Crystal record: LuMgF5 (C2/c)

This crystal was modelled from YCoF5 (C2/c) by replacing Y by Lu, then replacing Co by Mg.

How was it computed?
The geometry is from r2SCAN (VASP, 520 eV cutoff) under symmetry constraints. Single-point runs followed with the hybrid HSE06 (VASP). Values from PBEsol (GPAW) and the machine-learned potential PET-OMat-S follow a separate relaxation.

Computing times, on virtual CPUs of a shared Intel Xeon server
Method | k-points | One run
r2SCAN (VASP) | 5×5×4 | not given
r2SCAN (GPAW) | 5×5×4 | 32 min on 8 CPUs
PBEsol (GPAW) | 5×5×4 | 4.8 min on 6 CPUs
HSE06 (VASP) | 3×3×2 | not given
PET-OMat-S | n/a | under 1 s on 1 CPU
One run is the wall time to compute the 14-atom cell from scratch, at fixed geometry with those k-points, plus any analysis of its bands, orbitals and charges, which differs between methods.

What does the calculation predict?
Band gap (eV): r2SCAN gives 7.33, HSE06 gives 9.36, PBEsol gives 6.49
Formation energy (eV/atom): r2SCAN gives −4.136, PBEsol gives −3.780
Volume per atom (Å³): r2SCAN gives 13.59, PBEsol gives 13.67, PET-OMat-S gives 13.88
Bulk modulus (GPa): PET-OMat-S gives 88
Harmonic-mean electron mass (m_e): r2SCAN gives 0.546, PBEsol gives 0.537
Harmonic-mean hole mass (m_e): PBEsol gives 4.43

In r2SCAN the gap is direct; the valence edge is mainly Lu f and F p; the conduction edge is mainly Lu s and F s.

What is known of its stability?
At 0 K, PET-OMat-S finds a vibration that is very soft or unstable.

Where are the atoms?
The crystal is monoclinic, C2/c (No. 15), with a = 8.818 Å, b = 6.449 Å, c = 7.350 Å, β = 114.4°. Its sites are F 4e (0, 0.101, 1/4), 8f (0.489, 0.191, 0.036), 8f (0.240, 0.027, 0.625); Mg 4a (0, 0, 0); Lu 4e (0, 0.443, 1/4). Lu has 7 F at 2.10 to 2.31 Å; Mg has 6 F at 1.93 to 2.02 Å.